Trigonal WNbC from first principles

This crystal was modelled from WMoC (R3m; itself made from Mo2N by substitution) by replacing Mo by Nb.

We optimised the atoms and lattice with plane-wave PBEsol in VASP, keeping the symmetry. For comparison we relaxed it with the machine-learned potential PET-MAD-S 1.6.

Computing times, on virtual CPUs of a shared server
Method | k-points | One run
PBEsol (VASP) | 16×16×16 | 94 s on 1 CPU
PET-MAD-S 1.6 | n/a | under 1 s on 1 CPU
One run is the wall time to compute the 3-atom cell from scratch, at fixed geometry with those k-points, plus any analysis of its bands, orbitals and charges, which differs between methods.

A machine-learned potential finds that this structure, once disturbed, distorts and gains at least 75 meV per atom. The formation energy's elemental references include diamond-cubic C. The plasma energy is the unscreened one, from the bands' slopes on the Fermi surface, which was sampled on a fine grid of its own, and not on the k-mesh. It is not the plasmon's energy, which is shifted by transitions between bands. Among metals that have been measured, Drude fits to optical data mostly come within 10% of such values for simple and noble metals. They are up to about 40% lower for transition metals and their compounds, and lower still for strongly correlated ones. The mean over directions is a root mean square. Spin-orbit coupling can matter with W: in tests on metals with 5d elements, it lowered the plasma energy by 5% typically and 17% at most. The product ρλ of resistivity and mean free path follows from the Fermi surface alone, which was sampled on a fine grid of its own, and not on the k-mesh. It assumes one mean free path λ for all electrons, and gives neither ρ nor λ by itself. The smaller it is, the less resistivity a thin film's or wire's surfaces add. As a guide to real films it is rough: among metals that have been measured, fits to resistivity against thickness match it for some, and are larger for most, at times tenfold. The mean over directions is a harmonic one. Spin-orbit coupling can matter with W: in tests on W and Pt, it raised ρλ by 10 to 25%.

The crystal is trigonal, R3m (No. 160, hexagonal axes), with a = 3.032 Å, c = 14.710 Å. Its sites are C 3a (0, 0, 0.0022); Nb 3a (0, 0, 0.2488); W 3a (0, 0, 0.7490).

Formation energy (eV/atom): PBEsol gives −0.262, PET-MAD-S 1.6 gives −0.296
Volume per atom (Å³): PBEsol gives 13.01, PET-MAD-S 1.6 gives 13.18
Drude plasma energy (mean over directions), in eV: PBEsol gives 5.86
Resistivity times mean free path, ρλ (mean over directions), in 10⁻¹⁶ Ω m²: PBEsol gives 8.08

It has no band gap in PBEsol, and the states at the Fermi level are mainly W d and Nb d.

At 0 K, PET-MAD-S 1.6 finds no imaginary vibration in a supercell of 24 atoms.